Sc3HfPd4 (R-3m)

The starting structure is a calculated one from the Alexandria database (agm005959855).

r2SCAN: meta-GGA DFT (our DFT code), gave the structure
HSE06: hybrid DFT (our DFT code), at the r2SCAN geometry
PBEsol: plane-wave DFT (our DFT code), relaxed for itself
SevenNet-0: machine-learned potential, relaxed for itself

Computing times, on virtual CPUs of a shared AMD EPYC server
Method | k-points | One run
r2SCAN (our DFT code) | 8×8×8 | 76 s on 1 CPU
r2SCAN (VASP) | 8×8×8 | not given
PBEsol (our DFT code) | 8×8×8 | 44 s on 1 CPU
r2SCAN+SOC (our DFT code) | 8×8×8 | 84 s on 2 CPUs
mTASK (VASP) | 8×8×8 | not given
HSE06 (our DFT code) | 8×8×8 | 61 s on 12 CPUs
HISS (our DFT code) | 8×8×8 | 51 s on 12 CPUs
SevenNet-0 | n/a | under 1 s on 1 CPU
One run is the wall time to compute the 8-atom cell from scratch, at fixed geometry with those k-points, plus any analysis of its bands, orbitals and charges, which differs between methods.

HSE06 tends to make a metal's bands too wide and its moments too large, so a GGA is often nearer to measurement. The density of states is a broadened average over interpolated bands, and can be 20% or more from the value at the Fermi level itself.

Trigonal, R-3m (No. 166, hexagonal axes), with a = 4.665 Å, c = 22.979 Å
Sc 3a (0, 0, 0), 6c (0, 0, 0.2524)
Pd 6c (0, 0, 0.1296), 6c (0, 0, 0.3802)
Hf 3b (0, 0, 1/2)

Formation energy (eV/atom): r2SCAN gives −0.854, PBEsol gives −0.825, SevenNet-0 gives −0.844
Volume per atom (Å³): r2SCAN gives 18.05, PBEsol gives 17.58, SevenNet-0 gives 18.37
Bulk modulus (GPa): PBEsol gives 128, SevenNet-0 gives 117
Density of states at E_F (states/eV per atom): r2SCAN gives 0.66, HSE06 gives 0.50, PBEsol gives 0.74
Shear modulus (GPa): PBEsol gives 41, SevenNet-0 gives 8
Debye temperature from elasticity (K): PBEsol gives 281, SevenNet-0 gives 127
Highest phonon at Γ (cm⁻¹): PBEsol gives 228, SevenNet-0 gives 155

It has no band gap in r2SCAN. It has none in HSE06 or HISS either.

At 0 K, PBEsol finds no imaginary vibration at the zone centre, though SevenNet-0 finds it unstable, with imaginary vibration in a supercell of 64 atoms (down to 38i cm⁻¹).